Orthorhombic K5VO4 from first principles

The starting structure is that of Na5InO4 (Pmmn), with In replaced by V, and Na replaced by K.

VASP relaxed the atoms and the lattice in PBE+U, with PBE PAW potentials (O, K_sv, V_pv), a 520 eV cutoff, Gaussian smearing of 0.05 eV, U = 3.25 eV on V d and 3×3×4 k-points along the computed cell's own vectors. r2SCAN was run once at that geometry, with no U, from the same starting spins. The spins are collinear and spin–orbit coupling is left out, so no moment has an orbital part. An atom's moment is the part within a sphere round it, so the atoms' moments needn't add up to the cell's. In a test, such moments on V to Ni lay typically 0.2 to 0.4 μB from measured ordered moments. In a test, a search of spin orders like the one below ended with antiparallel spins for three in four known antiferromagnets, and with parallel ones for seven in eight ferromagnets.

Computing times, on virtual CPUs of a shared server
Method | k-points | Work | Runs | Total CPU time
PBE+U (VASP) | 3×3×4 | 1 cell of 20 atoms, relaxed | 6 | 2.4 h
r2SCAN (VASP) | 3×3×4 | 1 cell of 20 atoms, fixed geometry | 1 | 68 min
A total includes any relaxation, mostly from another method's geometry, and further runs for band edges, spin states, other properties or references, whose cells and meshes can differ.

The PBE+U formation energy is against the pure elements, each relaxed by the same method but with no U on V. It includes the fitted corrections of Wang et al. (2021) that the Materials Project uses: −0.687 eV for each O and −1.700 eV for each V. In a test on known compounds, such values lay typically 0.05 eV per atom from measured enthalpies, and over 0.18 in one case of ten. It doesn't show whether the crystal is stable against other compounds.

The crystal is orthorhombic (Pmmn). Its 20-atom cell in JSON:
{"lattice_angstrom": [[7.9991, 0.0, 0.0], [0.0, 8.366, 0.0], [0.0, 0.0, 6.2603]], "species": ["O", "O", "O", "O", "O", "O", "O", "O", "K", "K", "K", "K", "K", "K", "K", "K", "K", "K", "V", "V"], "fractional": [[0.0, 0.2008, 0.0444], [0.0, 0.7992, 0.0444], [0.7907, 0.0, 0.3781], [0.2093, 0.0, 0.3781], [0.2907, 0.5, 0.6219], [0.7093, 0.5, 0.6219], [0.5, 0.2992, 0.9556], [0.5, 0.7008, 0.9556], [0.7364, 0.6908, 0.2605], [0.2364, 0.8092, 0.7395], [0.0, 0.5, 0.8419], [0.5, 0.0, 0.1581], [0.2636, 0.6908, 0.2605], [0.7364, 0.3092, 0.2605], [0.7636, 0.8092, 0.7395], [0.2364, 0.1908, 0.7395], [0.7636, 0.1908, 0.7395], [0.2636, 0.3092, 0.2605], [0.0, 0.0, 0.2133], [0.5, 0.5, 0.7867]]}

Spin moments in μB, in the same order of atoms:
PBE+U: 0.00 0.00 0.00 0.00 0.00 0.00 0.00 0.00 0.00 0.00 0.00 0.00 0.00 0.00 0.00 0.00 0.00 0.00 1.84 1.84
r2SCAN: 0.00 0.00 0.00 0.00 0.00 0.00 0.00 0.00 0.00 0.00 0.00 0.00 0.00 0.00 0.00 0.00 0.00 0.00 1.70 1.70

Property | Method and value
Net spin moment of the 20-atom cell | PBE+U gives 4.00 μB, r2SCAN gives 3.87 μB
Formation energy | PBE+U gives −1.690 eV/atom
Volume | PBE+U gives 20.95 Å³ per atom

In PBE+U the state given has parallel spins, and a gap at the computed k-points. Its spins started with sizes of 3 μB on V. The crystal was first relaxed from a start with parallel spins, and one other pattern of signs was then tried at that geometry. The first state is the one given. The other had antiparallel spins that cancel, and lay within 1 meV per atom of V of it, above or below. So small a difference leaves the true order open. The relaxation kept the symmetry of the atoms and their starting spins. Any distortions of under 0.02 Å were then averaged out.